Relaxed structures: CdSiO3

In CdSiO3, one Cd atom in 8 was replaced by Li or Zn. All runs used one cell of 40 atoms, in which the atoms and the lattice relaxed.

Li substituting for Cd in CdSiO3 (R32), 1 in 8, relaxed in PBE (Quantum ESPRESSO):
{"group": "R3", "cell": {"a": 10.485, "c": 13.05}, "sites": [["Cd", "3a", 0, 0, 0.9165], ["Cd", "9b", 0.0031, 0.4945, 0.8693], ["Cd", "9b", 0.1673, 0.3421, 0.434], ["Li", "3a", 0, 0, 0.1869], ["O", "9b", 0.0013, 0.3058, 0.0004], ["O", "9b", 0.002, 0.6313, 0.4984], ["O", "9b", 0.0027, 0.8023, 0.9987], ["O", "9b", 0.0079, 0.1287, 0.4999], ["O", "9b", 0.0253, 0.8593, 0.6664], ["O", "9b", 0.0476, 0.2104, 0.8347], ["O", "9b", 0.164, 0.139, 0.333], ["O", "9b", 0.1842, 0.468, 0.8312], ["Si", "3a", 0, 0, 0.4022], ["Si", "3a", 0, 0, 0.6037], ["Si", "9b", 0.1639, 0.8284, 0.9315], ["Si", "9b", 0.1663, 0.8253, 0.7327]]}

Zn substituting for Cd in CdSiO3 (R32), 1 in 8, relaxed in PBE (Quantum ESPRESSO):
{"group": "R3", "cell": {"a": 10.52, "c": 13.075}, "sites": [["Cd", "3a", 0, 0, 0.9088], ["Cd", "9b", 0.1634, 0.338, 0.221], ["Cd", "9b", 0.1704, 0.8281, 0.4479], ["O", "9b", 0.0008, 0.3064, 0.9979], ["O", "9b", 0.007, 0.128, 0.4977], ["O", "9b", 0.0243, 0.8586, 0.6654], ["O", "9b", 0.0444, 0.7023, 0.8304], ["O", "9b", 0.0501, 0.2135, 0.832], ["O", "9b", 0.1367, 0.6677, 0.6609], ["O", "9b", 0.1644, 0.1374, 0.3301], ["O", "9b", 0.1744, 0.4688, 0.8277], ["Si", "3a", 0, 0, 0.4013], ["Si", "3a", 0, 0, 0.6013], ["Si", "9b", 0.1637, 0.8293, 0.9314], ["Si", "9b", 0.1682, 0.8273, 0.7305], ["Zn", "3a", 0, 0, 0.1702]]}
